Trigonal Ti5Mn4Bi4 from first principles

The starting structure is that of Ti5Fe4Sb4 (R3m), with Fe replaced by Mn, and Sb replaced by Bi.

Method
VASP relaxed the atoms and the lattice in PBE, with PBE PAW potentials (Ti_pv, Mn_pv, Bi), a 520 eV cutoff, Gaussian smearing of 0.1 eV and 7×7×7 k-points along the computed cell's own vectors. The spins are collinear and spin–orbit coupling is left out, so no moment has an orbital part. An atom's moment is the part within a sphere round it, so the atoms' moments needn't add up to the cell's. In a test, such moments on V to Ni lay typically 0.2 to 0.4 μB from measured ordered moments. In a test, a search of spin orders like the one below ended with antiparallel spins for three in four known antiferromagnets, and with parallel ones for seven in eight ferromagnets.

Computing times, on virtual CPUs of a shared Intel Xeon server
Method | k-points | Work | Runs | Total CPU time
PBE (VASP) | 7×7×7 | 1 cell of 13 atoms, relaxed | 8 | 56 h
A total includes any relaxation, mostly from another method's geometry, and further runs for band edges, spin states, other properties or references, whose cells and meshes can differ.

The PBE formation energy is against the pure elements, each relaxed by the same method, and has no fitted corrections. In a test on known compounds, such values lay typically 0.05 eV per atom from measured enthalpies, and over 0.18 in one case of ten.

Structure
The crystal is trigonal, R3m (No. 160, hexagonal axes), with a = 4.468 Å, c = 43.324 Å. These and the sites are of the conventional cell, and the computed one has 13 atoms.

Element | Site | Position | Spin moment in PBE (μB)
Ti | 3a | 0, 0, 0.5630 | −0.94
Ti | 3a | 0, 0, 0.3113 | −0.74
Ti | 3a | 0, 0, 0.0648 | −0.77
Ti | 3a | 0, 0, 0.8127 | −1.00
Ti | 3a | 0, 0, 0.3762 | −0.93
Mn | 3a | 0, 0, 0.5013 | 2.49
Mn | 3a | 0, 0, 0.2503 | 2.54
Mn | 3a | 0, 0, 0.0024 | 1.59
Mn | 3a | 0, 0, 0.7459 | 1.93
Bi | 3a | 0, 0, 0.6804 | −0.01
Bi | 3a | 0, 0, 0.4409 | 0.00
Bi | 3a | 0, 0, 0.1878 | 0.02
Bi | 3a | 0, 0, 0.9379 | 0.00

Results
Property | Method and value
Net spin moment of the 13-atom cell | PBE gives 3.79 μB
Formation energy | PBE gives 0.096 eV/atom
Volume | PBE gives 19.21 Å³ per atom

In PBE the state given has antiparallel spins that don't cancel, and no gap or one of under 0.1 eV. Its spins started with sizes of 4 μB on Mn. The crystal was first relaxed from a start with parallel spins, and two other patterns of signs were then tried at that geometry. The first state is the one given. The nearest other had antiparallel spins that cancel, and lay 30 meV per atom of Mn above it. An order that wasn't tried may lie lower. The relaxation kept the symmetry of the atoms and their starting spins. Any distortions of under 0.02 Å were then averaged out.

As the formation energy is positive, the crystal is unstable against its elements in this method.